Relaxed structures: ZrTaC2

One point defect at a time was put into ZrTaC2: C vacancy; Ta vacancy; Zr-on-Ta antisite. The perfect cell has 28 atoms. Its lattice was held, and the atoms relaxed.

A neutral Zr-on-Ta antisite in ZrTaC2 (R-3m), 28-atom cell, relaxed in PBEsol (VASP):
{"group": "R-3", "cell": {"a": 8.495, "c": 15.811}, "sites": [["C", "6c", 0, 0, 0.2456], ["C", "18f", 0.0473, 0.8096, 0.9123], ["C", "18f", 0.0494, 0.8053, 0.4199], ["Ta", "18f", 0.047, 0.8095, 0.1668], ["Zr", "3a", 0, 0, 0], ["Zr", "3b", 0, 0, 0.5], ["Zr", "18f", 0.0494, 0.8111, 0.6664]]}
